Relaxed structures: Pt7In

In Pt7In, one In atom in 8 was replaced by Ga or Cd. All runs used one cell of 64 atoms, in which the atoms and the lattice relaxed.

Pt7In (Fm-3m), relaxed in SG4 (VASP):
{"group": "Fm-3m", "cell": {"a": 7.902}, "sites": [["In", "4b", 0, 0, 0.5], ["Pt", "4a", 0, 0, 0], ["Pt", "24d", 0, 0.25, 0.25]]}

Ga substituting for In in Pt7In (Fm-3m), 1 in 8, relaxed in r2SCAN (our DFT code):
{"group": "Fm-3m", "cell": {"a": 15.887}, "sites": [["Ga", "4b", 0, 0, 0.5], ["In", "4a", 0, 0, 0], ["In", "24d", 0, 0.25, 0.25], ["Pt", "8c", 0.25, 0.25, 0.25], ["Pt", "24e", 0, 0, 0.25], ["Pt", "48h", 0, 0.1251, 0.1251], ["Pt", "48i", 0, 0.1232, 0.3768], ["Pt", "96k", 0.1249, 0.1249, 0.2504]]}

Ga substituting for In in Pt7In (Fm-3m), 1 in 8, relaxed in PBEsol (our DFT code):
{"group": "Fm-3m", "cell": {"a": 15.8}, "sites": [["Ga", "4b", 0, 0, 0.5], ["In", "4a", 0, 0, 0], ["In", "24d", 0, 0.25, 0.25], ["Pt", "8c", 0.25, 0.25, 0.25], ["Pt", "24e", 0, 0, 0.25], ["Pt", "48h", 0, 0.1251, 0.1251], ["Pt", "48i", 0, 0.1233, 0.3767], ["Pt", "96k", 0.1249, 0.1249, 0.2503]]}

Ga substituting for In in Pt7In (Fm-3m), 1 in 8, relaxed in SG4 (VASP):
{"group": "Fm-3m", "cell": {"a": 15.78}, "sites": [["Ga", "4b", 0, 0, 0.5], ["In", "4a", 0, 0, 0], ["In", "24d", 0, 0.25, 0.25], ["Pt", "8c", 0.25, 0.25, 0.25], ["Pt", "24e", 0, 0, 0.25], ["Pt", "48h", 0, 0.1251, 0.1251], ["Pt", "48i", 0, 0.1233, 0.3767], ["Pt", "96k", 0.1249, 0.1249, 0.2503]]}

Ga substituting for In in Pt7In (Fm-3m), 1 in 8, relaxed in HSE06 (our DFT code):
{"group": "Fm-3m", "cell": {"a": 15.846}, "sites": [["Ga", "4b", 0, 0, 0.5], ["In", "4a", 0, 0, 0], ["In", "24d", 0, 0.25, 0.25], ["Pt", "8c", 0.25, 0.25, 0.25], ["Pt", "24e", 0, 0, 0.25], ["Pt", "48h", 0, 0.1251, 0.1251], ["Pt", "48i", 0, 0.1233, 0.3767], ["Pt", "96k", 0.1249, 0.1249, 0.2503]]}

Ga substituting for In in Pt7In (Fm-3m), 1 in 8, relaxed in HISS (our DFT code):
{"group": "Fm-3m", "cell": {"a": 15.794}, "sites": [["Ga", "4b", 0, 0, 0.5], ["In", "4a", 0, 0, 0], ["In", "24d", 0, 0.25, 0.25], ["Pt", "8c", 0.25, 0.25, 0.25], ["Pt", "24e", 0, 0, 0.2501], ["Pt", "48h", 0, 0.125, 0.125], ["Pt", "48i", 0, 0.1233, 0.3767], ["Pt", "96k", 0.1248, 0.1248, 0.2504]]}

Cd substituting for In in Pt7In (Fm-3m), 1 in 8, relaxed in r2SCAN (our DFT code):
{"group": "Fm-3m", "cell": {"a": 15.907}, "sites": [["Cd", "4b", 0, 0, 0.5], ["In", "4a", 0, 0, 0], ["In", "24d", 0, 0.25, 0.25], ["Pt", "8c", 0.25, 0.25, 0.25], ["Pt", "24e", 0, 0, 0.2505], ["Pt", "48h", 0, 0.125, 0.125], ["Pt", "48i", 0, 0.1252, 0.3748], ["Pt", "96k", 0.1249, 0.1249, 0.25]]}

Cd substituting for In in Pt7In (Fm-3m), 1 in 8, relaxed in PBEsol (our DFT code):
{"group": "Fm-3m", "cell": {"a": 15.818}, "sites": [["Cd", "4b", 0, 0, 0.5], ["In", "4a", 0, 0, 0], ["In", "24d", 0, 0.25, 0.25], ["Pt", "8c", 0.25, 0.25, 0.25], ["Pt", "24e", 0, 0, 0.2504], ["Pt", "48h", 0, 0.125, 0.125], ["Pt", "48i", 0, 0.125, 0.375], ["Pt", "96k", 0.1249, 0.1249, 0.2501]]}

Cd substituting for In in Pt7In (Fm-3m), 1 in 8, relaxed in SG4 (VASP):
{"group": "Fm-3m", "cell": {"a": 15.799}, "sites": [["Cd", "4b", 0, 0, 0.5], ["In", "4a", 0, 0, 0], ["In", "24d", 0, 0.25, 0.25], ["Pt", "8c", 0.25, 0.25, 0.25], ["Pt", "24e", 0, 0, 0.2505], ["Pt", "48h", 0, 0.125, 0.125], ["Pt", "48i", 0, 0.1251, 0.3749], ["Pt", "96k", 0.1249, 0.1249, 0.25]]}

Cd substituting for In in Pt7In (Fm-3m), 1 in 8, relaxed in HSE06 (our DFT code):
{"group": "Fm-3m", "cell": {"a": 15.865}, "sites": [["Cd", "4b", 0, 0, 0.5], ["In", "4a", 0, 0, 0], ["In", "24d", 0, 0.25, 0.25], ["Pt", "8c", 0.25, 0.25, 0.25], ["Pt", "24e", 0, 0, 0.2505], ["Pt", "48h", 0, 0.125, 0.125], ["Pt", "48i", 0, 0.1252, 0.3748], ["Pt", "96k", 0.1249, 0.1249, 0.25]]}

Cd substituting for In in Pt7In (Fm-3m), 1 in 8, relaxed in HISS (our DFT code):
{"group": "Fm-3m", "cell": {"a": 15.814}, "sites": [["Cd", "4b", 0, 0, 0.5], ["In", "4a", 0, 0, 0], ["In", "24d", 0, 0.25, 0.25], ["Pt", "8c", 0.25, 0.25, 0.25], ["Pt", "24e", 0, 0, 0.2505], ["Pt", "48h", 0, 0.125, 0.125], ["Pt", "48i", 0, 0.1252, 0.3748], ["Pt", "96k", 0.1249, 0.1249, 0.25]]}
